Relaxed structures: GeO2

One point defect at a time was put into GeO2: Ge vacancy; H interstitial. The perfect cell has 27 atoms. Its lattice was held, and the atoms relaxed.

A neutral H interstitial in GeO2 (P3221), 27-atom cell, relaxed in LDA (VASP):
28
Lattice="4.8889 0 5.6264 -2.4444 4.2339 5.6264 -2.4444 -4.2339 5.6264" pbc="T T T"
H -0.506 0.249 1.91
Ge -0.992 -1.979 2.803
O 0.567 1.663 4.337
Ge -1.128 1.825 4.751
O -1.77 0.246 5.128
O 3.138 0.285 5.053
O 1.164 -1.381 6.158
O -1.392 2.821 6.168
Ge -2.809 -0.077 6.51
Ge 2.14 0.028 6.47
O 1.094 1.246 7.127
O -1.589 -3.189 7.25
O 3.499 -0.286 7.75
O -1.807 -0.4 7.917
Ge -1.195 -1.929 8.475
Ge 1.34 2.317 8.504
O 0.508 -1.688 8.805
O -1.794 2.526 8.942
O 3.032 2.499 8.925
O 3.002 -2.502 9.835
O 0.599 1.564 9.916
Ge 1.3 -2.369 10.211
Ge -1.07 1.804 10.385
O -1.871 0.31 10.816
O 1.043 -1.403 11.661
Ge -2.789 -0.088 12.258
O 1.076 1.263 12.665
O -1.703 -0.356 13.608
